CrCo2Te4 (C2/m)

This crystal was derived from CrRh2Te4 (C2/m) by replacing Rh by Co.

How was it computed?
VASP relaxed the cell in PBEsol, with PBE PAW potentials (Cr_pv, Co, Te), a 500 eV cutoff, Gaussian smearing of 0.1 eV. That geometry also served for the hybrid HSE06 (VASP) and r2SCAN (GPAW). A copy was also relaxed with the machine-learned potential PET-OMat-S.

Computing times, on virtual CPUs of a shared Intel Xeon server
Method | k-points | One run
PBEsol (VASP) | 9×9×9 | not given
r2SCAN (GPAW) | 9×9×9 | 25 min on 8 CPUs
v2-sregTM (VASP) | 9×9×9 | not given
HSE06 (VASP) | 5×5×5 | not given
PET-OMat-S | n/a | under 1 s on 1 CPU
PBEsol+DMFT (w2dynamics) | 10×10×10 | not given
One run is the wall time to compute the 7-atom cell from scratch, at fixed geometry with those k-points, plus any analysis of its bands, orbitals and charges, which differs between methods. DMFT's k-points and times are for primitive cells, which can have fewer atoms, and one run covers its bands and all the iterations of its loop.

The density of states is a broadened average over interpolated bands, and can be 20% or more from the value at the Fermi level itself. The spins were started parallel, and another order may lie lower.

What does the calculation predict?
Property | Method and value
Formation energy (eV/atom) | PBEsol gives −0.164, PET-OMat-S gives −0.153
Spin moment per atom (μB) | PBEsol gives 0.48, HSE06 gives 0.62, r2SCAN gives 0.61
Volume per atom (Å³) | PBEsol gives 19.94, PET-OMat-S gives 21.16
Bulk modulus (GPa) | PET-OMat-S gives 50
Density of states at E_F (states/eV per atom) | PBEsol gives 0.75, r2SCAN gives 0.35

It has no band gap in PBEsol, and the states at the Fermi level are mainly Co d and Cr d. Dynamical mean-field theory (PBEsol+DMFT in w2dynamics; U = 7.3 eV and J = 0.88 eV on Co d; U = 4.5 eV and J = 0.7 eV on Cr d; a static U of 2 eV on Te p) describes the paramagnet at 600 K. Such results depend on U and J, and some true Mott insulators stay metals. The paramagnet is a bad metal, in which d electrons of Cr scatter too strongly to form quasiparticles, so it has no mass enhancement. It has unscreened d moments of up to 3.1 μB.

What is known of its stability?
At 0 K, PET-OMat-S finds no imaginary vibration in a supercell of 56 atoms.

Where are the atoms?
The crystal is monoclinic, C2/m (No. 12), with a = 12.609 Å, b = 3.876 Å, c = 6.693 Å, β = 121.4°. Its sites are Cr 2a (0, 0, 0); Co 4i (0.2493, 0, 0.258); Te 4i (0.1323, 0, 0.472), 4i (0.3673, 0, 0.040).